Relaxed structures: GaAlNP

In GaAlNP, every P atom was replaced by As or Sb. Each began in the structure of GaAlNP, and the atoms and the lattice relaxed within its symmetry.

GaAlNP (P-6m2), unstable to distortion according to a learned potential, relaxed in PBE (VASP):
{"group": "P-6m2", "cell": {"a": 3.845, "c": 4.967}, "sites": [["Al", "1b", 0, 0, 0.5], ["Ga", "1c", "1/3", "2/3", 0], ["N", "1a", 0, 0, 0], ["P", "1d", "1/3", "2/3", 0.5]]}

GaAlNAs (P-6m2), unstable to distortion according to a learned potential, relaxed in PBE (VASP):
{"group": "P-6m2", "cell": {"a": 3.969, "c": 5.094}, "sites": [["Al", "1b", 0, 0, 0.5], ["As", "1d", "1/3", "2/3", 0.5], ["Ga", "1c", "1/3", "2/3", 0], ["N", "1a", 0, 0, 0]]}

GaAlNSb (P-6m2), unstable to distortion according to a learned potential, relaxed in PBE (VASP):
{"group": "P-6m2", "cell": {"a": 4.323, "c": 5.296}, "sites": [["Al", "1b", 0, 0, 0.5], ["Ga", "1c", "1/3", "2/3", 0], ["N", "1a", 0, 0, 0], ["Sb", "1d", "1/3", "2/3", 0.5]]}

GaAlNAs (P-6m2), held on the lattice of GaAlNP, relaxed in PBE (VASP):
{"group": "P-6m2", "cell": {"a": 3.845, "c": 4.967}, "sites": [["Al", "1b", 0, 0, 0.5], ["As", "1d", "1/3", "2/3", 0.5], ["Ga", "1c", "1/3", "2/3", 0], ["N", "1a", 0, 0, 0]]}
